Relaxed structures: VFeSb

A uniaxial stress strained VFeSb along [001]. Positive strain is tensile. Indices refer to the conventional cell of the ordered crystal (F-43m). The atoms and the rest of the lattice relaxed, so that the only stress is the imposed one.

VFeSb (F-43m), +0.5% uniaxial strain along [001], relaxed in PBEsol (VASP):
{"group": "I-4m2", "cell": {"a": 4.041, "c": 5.751}, "sites": [["Fe", "2d", 0, 0.5, 0.75], ["Sb", "2b", 0, 0, 0.5], ["V", "2a", 0, 0, 0]]}

VFeSb (F-43m), +0.5% uniaxial strain along [001], relaxed in WC (Quantum ESPRESSO):
{"group": "I-4m2", "cell": {"a": 4.046, "c": 5.758}, "sites": [["Fe", "2d", 0, 0.5, 0.75], ["Sb", "2b", 0, 0, 0.5], ["V", "2a", 0, 0, 0]]}

VFeSb (F-43m), +0.5% uniaxial strain along [001], relaxed in r2SCAN (VASP):
{"group": "I-4m2", "cell": {"a": 4.063, "c": 5.782}, "sites": [["Fe", "2d", 0, 0.5, 0.75], ["Sb", "2b", 0, 0, 0.5], ["V", "2a", 0, 0, 0]]}

VFeSb (F-43m), +1% uniaxial strain along [001], relaxed in PBEsol (VASP):
{"group": "I-4m2", "cell": {"a": 4.036, "c": 5.779}, "sites": [["Fe", "2d", 0, 0.5, 0.75], ["Sb", "2b", 0, 0, 0.5], ["V", "2a", 0, 0, 0]]}

VFeSb (F-43m), +1% uniaxial strain along [001], relaxed in WC (Quantum ESPRESSO):
{"group": "I-4m2", "cell": {"a": 4.041, "c": 5.787}, "sites": [["Fe", "2d", 0, 0.5, 0.75], ["Sb", "2b", 0, 0, 0.5], ["V", "2a", 0, 0, 0]]}

VFeSb (F-43m), +1% uniaxial strain along [001], relaxed in r2SCAN (VASP):
{"group": "I-4m2", "cell": {"a": 4.058, "c": 5.811}, "sites": [["Fe", "2d", 0, 0.5, 0.75], ["Sb", "2b", 0, 0, 0.5], ["V", "2a", 0, 0, 0]]}

VFeSb (F-43m), +1.5% uniaxial strain along [001], relaxed in PBEsol (VASP):
{"group": "I-4m2", "cell": {"a": 4.03, "c": 5.808}, "sites": [["Fe", "2d", 0, 0.5, 0.75], ["Sb", "2b", 0, 0, 0.5], ["V", "2a", 0, 0, 0]]}

VFeSb (F-43m), +1.5% uniaxial strain along [001], relaxed in WC (Quantum ESPRESSO):
{"group": "I-4m2", "cell": {"a": 4.035, "c": 5.816}, "sites": [["Fe", "2d", 0, 0.5, 0.75], ["Sb", "2b", 0, 0, 0.5], ["V", "2a", 0, 0, 0]]}

VFeSb (F-43m), +1.5% uniaxial strain along [001], relaxed in r2SCAN (VASP):
{"group": "I-4m2", "cell": {"a": 4.053, "c": 5.84}, "sites": [["Fe", "2d", 0, 0.5, 0.75], ["Sb", "2b", 0, 0, 0.5], ["V", "2a", 0, 0, 0]]}

VFeSb (F-43m), +1.5% uniaxial strain along [001], other dimensions held, relaxed in PBEsol (VASP):
{"group": "I-4m2", "cell": {"a": 4.046, "c": 5.808}, "sites": [["Fe", "2d", 0, 0.5, 0.75], ["Sb", "2b", 0, 0, 0.5], ["V", "2a", 0, 0, 0]]}

VFeSb (F-43m), +1.5% uniaxial strain along [001], other dimensions held, relaxed in WC (Quantum ESPRESSO):
{"group": "I-4m2", "cell": {"a": 4.051, "c": 5.816}, "sites": [["Fe", "2d", 0, 0.5, 0.75], ["Sb", "2b", 0, 0, 0.5], ["V", "2a", 0, 0, 0]]}

VFeSb (F-43m), +1.5% uniaxial strain along [001], other dimensions held, relaxed in r2SCAN (VASP):
{"group": "I-4m2", "cell": {"a": 4.068, "c": 5.84}, "sites": [["Fe", "2d", 0, 0.5, 0.75], ["Sb", "2b", 0, 0, 0.5], ["V", "2a", 0, 0, 0]]}
